Relaxed structures: Rb2PtBr6

One point defect at a time was put into Rb2PtBr6: Pt vacancy; Br vacancy; Br interstitial. The perfect cell has 36 atoms. Its lattice was held, and the atoms relaxed.

A neutral Pt vacancy in Rb2PtBr6 (Fm-3m), 36-atom cell, spin-polarized, relaxed in PBE (VASP):
{"group": "Pm-3m", "cell": {"a": 10.75}, "sites": [["Br", "6e", 0, 0, 0.2482], ["Br", "6f", 0.233, 0.5, 0.5], ["Br", "12h", 0, 0.2668, 0.5], ["Pt", "3c", 0, 0.5, 0.5], ["Rb", "8g", 0.2455, 0.2455, 0.2455]]}

A neutral Br vacancy in Rb2PtBr6 (Fm-3m), 36-atom cell, spin-polarized, relaxed in PBE (VASP):
{"group": "P4mm", "cell": {"a": 10.75, "c": 10.75}, "sites": [["Br", "1a", 0, 0, 0.2298], ["Br", "1a", 0, 0, 0.7638], ["Br", "1b", 0.5, 0.5, 0.7561], ["Br", "2c", 0, 0.5, 0.2636], ["Br", "2c", 0, 0.5, 0.7295], ["Br", "4e", 0, 0.233, 0.9963], ["Br", "4e", 0, 0.267, 0.4975], ["Br", "4f", 0.2334, 0.5, 0.4957], ["Br", "4f", 0.2698, 0.5, 0.0186], ["Pt", "1a", 0, 0, 0.9962], ["Pt", "1b", 0.5, 0.5, 0.0028], ["Pt", "2c", 0, 0.5, 0.4962], ["Rb", "4d", 0.2432, 0.2432, 0.2487], ["Rb", "4d", 0.2549, 0.2549, 0.7532]]}

A neutral Br interstitial in Rb2PtBr6 (Fm-3m), 36-atom cell, spin-polarized, relaxed in PBE (VASP):
{"group": "Amm2", "cell": {"a": 10.75, "b": 15.203, "c": 15.203}, "sites": [["Br", "2b", 0.5, 0, 0.6164], ["Br", "4c", 0.2316, 0, 0.4969], ["Br", "4c", 0.2331, 0, 0.9945], ["Br", "4d", 0, 0.1164, 0.1114], ["Br", "4d", 0, 0.1169, 0.3794], ["Br", "4d", 0, 0.1172, 0.8771], ["Br", "4d", 0, 0.1174, 0.6129], ["Br", "4e", 0.5, 0.1122, 0.1431], ["Br", "4e", 0.5, 0.1319, 0.3789], ["Br", "4e", 0.5, 0.1343, 0.854], ["Br", "4e", 0.5, 0.1753, 0.6123], ["Br", "8f", 0.2662, 0.2395, 0.2496], ["Pt", "2a", 0, 0, 0.4961], ["Pt", "2a", 0, 0, 0.9945], ["Pt", "4e", 0.5, 0.2363, 0.2508], ["Rb", "4c", 0.2344, 0, 0.7513], ["Rb", "4c", 0.245, 0, 0.2544], ["Rb", "8f", 0.2369, 0.2457, 0.9901]]}
